Crystal record: LaIn2SiGe (I4mm)

This crystal was derived from EuIn2SiGe (I4mm; itself made from EuZn2Ge2 by substitution) by replacing Eu by La.

Method
We optimised the atoms and lattice with plane-wave PBEsol in VASP, keeping the symmetry. For comparison we relaxed it with the machine-learned potential SevenNet-0.

Computing times, on virtual CPUs of a shared server
Method | k-points | Work | Runs | Total CPU time
PBEsol (VASP) | 8×8×8 | 5 cells of 5 atoms, relaxed | 39 | 78 min
r2SCAN (VASP) | 8×8×8 | 5 cells of 5 atoms, fixed geometry | 14 | 68 min
SevenNet-0 | n/a | 5 cells of 5 atoms, relaxed, some with phonons and elastic constants | 153 | 0.5 min
This crystal was computed as one of a series. A total includes any relaxation, mostly from another method's geometry, and further runs for band edges, spin states, other properties or references, whose cells and meshes can differ.

A machine-learned potential finds that this structure, once disturbed, distorts and gains at least 12 meV per atom. The density of states is a broadened average over interpolated bands, and can be 20% or more from the value at the Fermi level itself.

Structure
{"space_group": "I4mm (No. 107)", "abc_angstrom": [4.332, 4.332, 12.468], "angles": [90, 90, 90], "sites": [["Si", "2a", 0, 0, 0.4048], ["Ge", "2a", 0, 0, 0.5935], ["In", "4b", 0, 0.5, 0.2535], ["La", "2a", 0, 0, 0.9947]]}

Properties
Method | Formation energy (eV/atom) | Volume per atom (Å³) | Bulk modulus (GPa) | Density of states at E_F (states/eV per atom)
PBEsol | −0.271 | 23.40 | n/a | 0.58
SevenNet-0 | −0.328 | 24.70 | 55 | n/a

It has no band gap in PBEsol.

Stability
At 0 K, SevenNet-0 finds no imaginary vibration in a supercell of 20 atoms.